Relaxed structures: PdSi

The amount of Ga in PdSi was varied, by putting it in place of one Si atom in cells of 32, 16 and 8 atoms. In each cell the atoms and the lattice relaxed.

Ga substituting for Si in PdSi (Pnma), 6.25% Ga, relaxed in PBE (VASP):
32
Lattice="-5.6488 0 -6.2148 5.654 0 -6.2196 5.6514 -6.8787 -0.0024" pbc="T T T"
Pd -0.025 -0.857 -11.246
Pd 2.821 -4.281 -10.527
Si 6.691 -6.019 -9.794
Si 0.993 -2.577 -9.748
Si 4.645 -4.32 -8.878
Si -1.006 -0.839 -8.875
Pd 2.815 -6.019 -8.18
Pd 8.523 -6.019 -8.154
Pd 2.848 -2.605 -8.119
Pd 5.731 -6.019 -7.453
Pd 0.022 -2.574 -7.406
Pd 5.673 -2.585 -7.409
Si 1.816 -4.312 -6.655
Si 7.487 -4.299 -6.669
Si 1.836 -0.86 -6.667
Si -3.836 -0.847 -6.652
Ga 3.841 -6.019 -5.75
Si 9.482 -6.019 -5.777
Si -1.817 -2.559 -5.778
Si 3.834 -2.6 -5.78
Pd -0.028 -4.302 -5.029
Pd 5.665 -4.265 -5.02
Pd 0.014 -0.894 -5.018
Pd 2.769 -4.219 -4.26
Pd -2.882 -0.94 -4.257
Pd 2.818 -0.878 -4.31
Si 6.647 -6.019 -3.583
Si 0.99 -2.582 -3.531
Si 4.642 -4.288 -2.679
Si -1.009 -0.871 -2.677
Pd 2.846 -2.554 -1.902
Pd 5.659 -6.019 -1.203

Ga substituting for Si in PdSi (Pnma), 12.5% Ga, relaxed in PBE (VASP):
16
Lattice="-5.6844 3.4041 0.0023 5.6844 3.4041 -0.0023 0.0025 -3.4041 -6.2653" pbc="T T T"
Ga -1.809 0.851 -5.798
Si 3.86 0.851 -5.845
Pd 0.004 -0.915 -5.054
Pd 0.004 2.617 -5.054
Pd 2.796 2.463 -4.306
Pd -2.889 2.644 -4.304
Si -4.613 0.851 -3.57
Si 0.962 0.851 -3.579
Si 4.656 2.521 -2.704
Si -1.028 2.586 -2.702
Pd -2.797 0.851 -1.949
Pd 2.819 0.851 -1.929
Pd 0 0.851 -1.226
Pd 0.078 4.255 -1.24
Si -3.854 2.546 -0.43
Si 1.831 2.56 -0.433

Ga substituting for Si in PdSi (Pnma), 25% Ga, relaxed in PBE (VASP):
8
Lattice="0 -3.3728 0 -5.7363 0 0.0054 0.006 0 -6.3147" pbc="T T T"
Ga -1.817 -2.53 -5.873
Pd -5.698 -0.843 -5.072
Pd -2.938 -0.843 -4.303
Si -4.698 -2.53 -3.595
Si -1.058 -0.843 -2.735
Pd -2.868 -2.53 -1.958
Pd -5.683 -2.53 -1.271
Si -3.898 -0.843 -0.423
